Relaxed structures: NbNi6Ga

In NbNi6Ga, every Ga atom was replaced by Al, Si or Ge. Each began in the structure of NbNi6Ga, and the atoms and the lattice relaxed within its symmetry.

NbNi6Ga (P-6m2), relaxed in PBEsol (our DFT code):
{"group": "P-6m2", "cell": {"a": 5.066, "c": 4.122}, "sites": [["Ga", "1b", 0, 0, 0.5], ["Nb", "1e", "2/3", "1/3", 0], ["Ni", "3j", 0.1696, 0.3391, 0], ["Ni", "3k", 0.0109, 0.5054, 0.5]]}

NbNi6Ga (P-6m2), relaxed in LDA (VASP):
{"group": "P-6m2", "cell": {"a": 5.025, "c": 4.09}, "sites": [["Ga", "1b", 0, 0, 0.5], ["Nb", "1e", "2/3", "1/3", 0], ["Ni", "3j", 0.1695, 0.3391, 0], ["Ni", "3k", 0.0123, 0.5062, 0.5]]}

NbNi6Al (P-6m2), relaxed in PBEsol (our DFT code):
{"group": "P-6m2", "cell": {"a": 5.057, "c": 4.121}, "sites": [["Al", "1b", 0, 0, 0.5], ["Nb", "1e", "2/3", "1/3", 0], ["Ni", "3j", 0.1702, 0.3405, 0], ["Ni", "3k", 0.0115, 0.5058, 0.5]]}

NbNi6Al (P-6m2), relaxed in LDA (VASP):
{"group": "P-6m2", "cell": {"a": 5.018, "c": 4.092}, "sites": [["Al", "1b", 0, 0, 0.5], ["Nb", "1e", "2/3", "1/3", 0], ["Ni", "3j", 0.1704, 0.3408, 0], ["Ni", "3k", 0.0129, 0.5065, 0.5]]}

NbNi6Si (P-6m2), relaxed in PBEsol (our DFT code):
{"group": "P-6m2", "cell": {"a": 5.019, "c": 4.096}, "sites": [["Nb", "1e", "2/3", "1/3", 0], ["Ni", "3j", 0.1657, 0.3313, 0], ["Ni", "3k", 0.0107, 0.5053, 0.5], ["Si", "1b", 0, 0, 0.5]]}

NbNi6Si (P-6m2), relaxed in LDA (VASP):
{"group": "P-6m2", "cell": {"a": 4.985, "c": 4.068}, "sites": [["Nb", "1e", "2/3", "1/3", 0], ["Ni", "3j", 0.1657, 0.3315, 0], ["Ni", "3k", 0.0122, 0.5061, 0.5], ["Si", "1b", 0, 0, 0.5]]}

NbNi6Ge (P-6m2), relaxed in PBEsol (our DFT code):
{"group": "P-6m2", "cell": {"a": 5.055, "c": 4.136}, "sites": [["Ge", "1b", 0, 0, 0.5], ["Nb", "1e", "2/3", "1/3", 0], ["Ni", "3j", 0.1678, 0.3357, 0], ["Ni", "3k", 0.0102, 0.5051, 0.5]]}

NbNi6Ge (P-6m2), relaxed in LDA (VASP):
{"group": "P-6m2", "cell": {"a": 5.02, "c": 4.108}, "sites": [["Ge", "1b", 0, 0, 0.5], ["Nb", "1e", "2/3", "1/3", 0], ["Ni", "3j", 0.168, 0.3361, 0], ["Ni", "3k", 0.0117, 0.5058, 0.5]]}

NbNi6Si (P-6m2), held on the lattice of NbNi6Ga, relaxed in r2SCAN (our DFT code):
{"group": "P-6m2", "cell": {"a": 5.08, "c": 4.135}, "sites": [["Nb", "1e", "2/3", "1/3", 0], ["Ni", "3j", 0.1653, 0.3305, 0], ["Ni", "3k", 0.0112, 0.5056, 0.5], ["Si", "1b", 0, 0, 0.5]]}

NbNi6Si (P-6m2), held on the lattice of NbNi6Ga, relaxed in PBEsol (our DFT code):
{"group": "P-6m2", "cell": {"a": 5.066, "c": 4.122}, "sites": [["Nb", "1e", "2/3", "1/3", 0], ["Ni", "3j", 0.1655, 0.331, 0], ["Ni", "3k", 0.0107, 0.5053, 0.5], ["Si", "1b", 0, 0, 0.5]]}

NbNi6Si (P-6m2), held on the lattice of NbNi6Ga, relaxed in LDA (VASP):
{"group": "P-6m2", "cell": {"a": 5.026, "c": 4.09}, "sites": [["Nb", "1e", "2/3", "1/3", 0], ["Ni", "3j", 0.1656, 0.3312, 0], ["Ni", "3k", 0.0122, 0.5061, 0.5], ["Si", "1b", 0, 0, 0.5]]}
